Relaxed structures from a DFT study of B on O's site in LiTaO3 (R3c)

They can include metastable forms and reference structures, such as a clean host or a free molecule. Learned potentials proposed many of the starting structures, and made any amorphous part.

A periodic cell (BLi16O47Ta16, charge +4, net moment 1 μB), relaxed in DD-RSH-CAM:
80
Lattice="5.1374 -8.8982 0 -5.1374 -8.8982 0 -5.1374 -2.9661 -9.201" pbc="T T T"
Li -5.071 -11.93 -9.094
Li -2.551 -7.467 -9.146
Ta -7.639 -10.521 -8.744
Ta -5.098 -5.969 -8.528
Ta -5.156 -14.825 -8.422
Ta -2.611 -10.388 -8.424
Li -5.245 -17.713 -7.982
O -4.549 -13.283 -7.473
O -6.729 -11.676 -7.493
O -2.007 -8.817 -7.516
O -4.477 -4.404 -7.472
O -4.154 -16.087 -7.393
O -6.777 -15.054 -7.424
O -1.614 -14.939 -7.406
O -4.216 -10.61 -7.426
O -4.174 -7.204 -7.444
O -1.55 -11.569 -7.31
O -4.131 -19.327 -7.17
O -7.42 -9.059 -7.184
Li -7.647 -13.364 -6.932
Li -2.673 -13.15 -6.913
Li -5.076 -8.906 -6.758
B -3.378 -18.432 -6.488
Ta -2.518 -16.044 -6.231
Ta -0.01 -12.077 -6.201
Ta -5.208 -11.862 -6.157
Ta -2.567 -7.44 -6.164
O -3.607 -17.834 -5.298
O -6.201 -13.165 -5.169
O -3.636 -8.693 -5.158
O -6.159 -7.646 -5.177
O -3.272 -14.808 -5.081
O -1.037 -13.189 -5.128
O -3.564 -12.128 -5.147
O -5.804 -10.356 -5.139
O -0.997 -7.715 -5.095
O -3.189 -5.957 -5.085
O -3.581 -3.198 -5.09
Li -0.085 -5.949 -4.659
Li -5.135 -6.009 -4.555
Li -2.812 -10.372 -4.533
Li 2.572 -10.499 -4.295
Ta -5.217 -8.915 -3.867
Ta -2.588 -4.456 -3.875
Ta -2.617 -13.322 -3.837
Ta -0.014 -8.86 -3.788
Li -2.622 -7.406 -3.052
O -1.953 -11.827 -2.858
O -4.145 -10.164 -2.863
O 1.006 -10.179 -2.88
O -1.63 -9.178 -2.914
O -4.583 -7.389 -2.865
O 0.633 -7.372 -2.881
O -1.646 -18.032 -2.808
O -1.596 -14.618 -2.834
O 0.98 -13.59 -2.754
O -4.221 -13.525 -2.808
O -1.568 -5.737 -2.826
O -1.996 -2.948 -2.829
Li -5.206 -11.795 -2.374
Li 0.05 -11.852 -2.29
Li 2.559 -7.413 -2.221
Ta -0.057 -14.837 -1.596
Ta -2.55 -10.458 -1.586
Ta 0.031 -5.874 -1.584
Ta 2.524 -10.396 -1.504
Li -2.659 -4.48 -0.787
Li -5.223 -8.921 -0.68
O -3.587 -11.708 -0.57
O 1.498 -11.686 -0.577
O -0.983 -10.611 -0.554
O 1.599 -6.19 -0.57
O -0.961 -1.741 -0.575
O -1.012 -16.118 -0.505
O -0.608 -13.382 -0.453
O -3.281 -8.928 -0.548
O 1.959 -8.88 -0.499
O -0.975 -7.25 -0.53
O -0.669 -4.45 -0.507
O -3.594 -6.194 -0.446
